Relaxed structures: MnFe2Ni2

The amount of Cr in MnFe2Ni2 was varied, by putting it in place of one Fe atom (next to 4 Fe, 4 Mn and 4 Ni) in cells of 20 and 10 atoms. In each cell the atoms and the lattice relaxed.

Cr substituting for Fe (next to 4 Fe, 4 Mn and 4 Ni) in MnFe2Ni2 (P4/mmm), 12.5% Cr, spin-polarized, relaxed in r2SCAN (doubtful):
20
Lattice="-2.5936 2.5936 0 -2.5936 -2.5936 0 2.5936 0 17.6625" pbc="T T T"
Mn -1.297 -1.297 0.061
Mn -1.297 1.297 0.061
Fe -2.594 0 1.99
Fe 0 0 1.981
Ni -1.297 -1.297 3.665
Ni -1.297 1.297 3.665
Fe -2.594 0 5.37
Fe 0 0 5.368
Ni -1.297 -1.297 7.061
Ni -1.297 1.297 7.061
Mn -2.594 0 8.815
Mn 0 0 8.816
Ni -1.297 -1.297 10.569
Ni -1.297 1.297 10.569
Fe 0 0 12.246
Fe -2.594 0 12.252
Ni -1.297 -1.297 13.982
Ni -1.297 1.297 13.982
Fe -2.594 0 15.679
Cr 0 0 15.77

Cr substituting for Fe (next to 4 Fe, 4 Mn and 4 Ni) in MnFe2Ni2 (P4/mmm), 12.5% Cr, spin-polarized, relaxed in PBEsol (doubtful):
20
Lattice="-2.4587 2.4587 0 -2.4587 -2.4587 0 2.4587 0 17.6964" pbc="T T T"
Mn -1.229 -1.229 0.008
Mn -1.229 1.229 0.008
Fe -2.459 0 1.727
Fe 0 0 1.735
Ni -1.229 -1.229 3.506
Ni -1.229 1.229 3.506
Fe -2.459 0 5.273
Fe 0 0 5.273
Ni -1.229 -1.229 7.052
Ni -1.229 1.229 7.052
Mn -2.459 0 8.845
Mn 0 0 8.846
Ni -1.229 -1.229 10.639
Ni -1.229 1.229 10.639
Fe -2.459 0 12.417
Fe 0 0 12.414
Ni -1.229 -1.229 14.194
Ni -1.229 1.229 14.194
Fe -2.459 0 15.953
Cr 0 0 15.99

Cr substituting for Fe (next to 4 Fe, 4 Mn and 4 Ni) in MnFe2Ni2 (P4/mmm), 25% Cr, spin-polarized, relaxed in r2SCAN (doubtful):
10
Lattice="2.5603 0 0 0 2.5603 0 0 0 17.8311" pbc="T T T"
Mn 1.28 1.28 0.013
Fe 0 0 1.969
Ni 1.28 1.28 3.677
Fe 0 0 5.405
Ni 1.28 1.28 7.125
Mn 0 0 8.906
Ni 1.28 1.28 10.68
Fe 0 0 12.389
Ni 1.28 1.28 14.19
Cr 0 0 15.884

Cr substituting for Fe (next to 4 Fe, 4 Mn and 4 Ni) in MnFe2Ni2 (P4/mmm), 25% Cr, spin-polarized, relaxed in PBEsol (doubtful):
10
Lattice="2.4365 0 0 0 2.4365 0 0 0 17.9007" pbc="T T T"
Mn 1.218 1.218 0.082
Fe 0 0 1.794
Ni 1.218 1.218 3.582
Fe 0 0 5.37
Ni 1.218 1.218 7.178
Mn 0 0 8.934
Ni 1.218 1.218 10.701
Fe 0 0 12.5
Ni 1.218 1.218 14.308
Cr 0 0 16.103
